Relaxed structures: FeSn

The outermost plane of Sn on both faces of a (10-11) film of FeSn was replaced by Ge, In or Pb. The film has 16 atoms in its cell. They relaxed, at the in-plane lattice that an earlier step gave it.

A (10-11) film of FeSn, about 8 Å thick, spin-polarized, relaxed in PBEsol:
16
Lattice="6.7981 -0.0003 0 -1.9944 4.8106 0 0 0 21.3697" pbc="T T F"
Sn 1.61 3.486 6.355
Fe 4.766 0.565 7.687
Fe 3.768 2.973 7.687
Sn -0.498 2.612 8.393
Sn 2.76 1.144 9.129
Fe 1.847 3.585 9.106
Sn 4.279 4.593 9.634
Fe 0.815 1.747 10.685
Fe -0.182 4.153 10.685
Sn 2.156 3.712 11.736
Sn 5.669 2.35 12.241
Fe 4.587 4.72 12.264
Sn 2.129 0.883 12.977
Fe 4.661 0.521 13.683
Fe 3.663 2.93 13.683
Sn 0.021 0.009 15.015

A (10-11) film of FeSn, about 8 Å thick, spin-polarized, relaxed in r2SCAN (doubtful):
16
Lattice="6.7981 -0.0003 0 -1.9944 4.8106 0 0 0 21.3697" pbc="T T F"
Sn 1.45 3.42 6.188
Fe 4.755 0.484 7.488
Fe 3.703 3.023 7.488
Sn -0.535 2.597 8.293
Sn 2.753 1.141 9.027
Fe 1.8 3.565 9.065
Sn 4.254 4.583 9.578
Fe 0.815 1.747 10.685
Fe -0.182 4.153 10.685
Sn 2.18 3.723 11.791
Sn 5.676 2.353 12.342
Fe 4.635 4.74 12.305
Sn 2.165 0.898 13.076
Fe 4.726 0.472 13.882
Fe 3.673 3.011 13.882
Sn 0.18 0.075 15.182

A (10-11) film of FeSn, about 8 Å thick, with Ge for the outermost Sn, spin-polarized, relaxed in PBEsol:
16
Lattice="6.7981 -0.0003 0 -1.9944 4.8106 0 0 0 21.6616" pbc="T T F"
Ge 1.705 3.526 6.81
Fe 4.727 0.585 7.835
Fe 3.754 2.931 7.835
Sn -0.47 2.624 8.472
Sn 2.791 1.157 9.343
Fe 1.859 3.59 9.3
Sn 4.297 4.6 9.73
Fe 0.815 1.747 10.831
Fe -0.182 4.153 10.831
Sn 2.138 3.705 11.932
Sn 5.637 2.337 12.319
Fe 4.575 4.715 12.362
Sn 2.101 0.871 13.19
Fe 4.675 0.563 13.826
Fe 3.702 2.91 13.826
Ge 4.73 4.78 14.851

A (10-11) film of FeSn, about 8 Å thick, with Ge for the outermost Sn, spin-polarized, relaxed in r2SCAN (doubtful):
16
Lattice="6.7981 -0.0003 0 -1.9944 4.8106 0 0 0 21.6616" pbc="T T F"
Ge 1.538 3.456 6.656
Fe 4.737 0.476 7.651
Fe 3.684 3.015 7.651
Sn -0.512 2.607 8.376
Sn 2.79 1.157 9.234
Fe 1.812 3.57 9.251
Sn 4.28 4.593 9.698
Fe 0.815 1.747 10.831
Fe -0.182 4.153 10.831
Sn 2.155 3.712 11.964
Sn 5.639 2.338 12.427
Fe 4.623 4.735 12.411
Sn 2.143 0.888 13.286
Fe 4.745 0.479 14.01
Fe 3.692 3.018 14.01
Ge 0.093 0.039 15.005

A (10-11) film of FeSn, about 8 Å thick, with In for the outermost Sn, spin-polarized, relaxed in PBEsol:
16
Lattice="6.7981 -0.0003 0 -1.9944 4.8106 0 0 0 21.6616" pbc="T T F"
In 1.53 3.453 6.461
Fe 4.782 0.541 7.827
Fe 3.762 3.001 7.827
Sn -0.524 2.601 8.577
Sn 2.734 1.133 9.238
Fe 1.854 3.588 9.233
Sn 4.27 4.589 9.799
Fe 0.815 1.747 10.831
Fe -0.182 4.153 10.831
Sn 2.165 3.716 11.862
Sn 5.695 2.361 12.424
Fe 4.58 4.718 12.428
Sn 2.155 0.893 13.084
Fe 4.667 0.494 13.835
Fe 3.647 2.954 13.835
In 0.101 0.042 15.201

A (10-11) film of FeSn, about 8 Å thick, with In for the outermost Sn, spin-polarized, relaxed in r2SCAN (doubtful):
16
Lattice="6.7981 -0.0003 0 -1.9944 4.8106 0 0 0 21.6616" pbc="T T F"
In 1.412 3.404 6.302
Fe 4.77 0.492 7.636
Fe 3.719 3.028 7.636
Sn -0.53 2.599 8.414
Sn 2.708 1.123 9.098
Fe 1.814 3.571 9.239
Sn 4.246 4.579 9.723
Fe 0.815 1.747 10.831
Fe -0.182 4.153 10.831
Sn 2.189 3.726 11.938
Fe 4.621 4.735 12.422
Sn 5.721 2.372 12.564
Sn 2.161 0.896 13.247
Fe 4.71 0.467 14.026
Fe 3.659 3.003 14.026
In 0.219 0.091 15.36

A (10-11) film of FeSn, about 8 Å thick, with Pb for the outermost Sn, spin-polarized, relaxed in PBEsol:
16
Lattice="6.7981 -0.0003 0 -1.9944 4.8106 0 0 0 21.6616" pbc="T T F"
Pb 1.585 3.476 6.353
Fe 4.782 0.559 7.833
Fe 3.774 2.989 7.833
Sn -0.501 2.611 8.564
Fe 1.848 3.585 9.23
Sn 2.748 1.139 9.251
Sn 4.274 4.591 9.8
Fe 0.815 1.747 10.831
Fe -0.182 4.153 10.831
Sn 2.161 3.715 11.861
Sn 5.681 2.355 12.411
Fe 4.586 4.72 12.431
Sn 2.131 0.884 13.098
Fe 4.655 0.506 13.828
Fe 3.647 2.936 13.828
Pb 0.046 0.019 15.308

A (10-11) film of FeSn, about 8 Å thick, with Pb for the outermost Sn, spin-polarized, relaxed in r2SCAN (doubtful):
16
Lattice="6.7981 -0.0003 0 -1.9944 4.8106 0 0 0 21.6616" pbc="T T F"
Pb 1.418 3.407 6.194
Fe 4.761 0.486 7.628
Fe 3.708 3.026 7.628
Sn -0.54 2.595 8.466
Sn 2.738 1.135 9.148
Fe 1.796 3.563 9.202
Sn 4.246 4.579 9.73
Fe 0.815 1.747 10.831
Fe -0.182 4.153 10.831
Sn 2.189 3.726 11.932
Sn 5.691 2.359 12.514
Fe 4.638 4.742 12.459
Sn 2.171 0.9 13.196
Fe 4.721 0.469 14.034
Fe 3.668 3.009 14.034
Pb 0.213 0.088 15.467
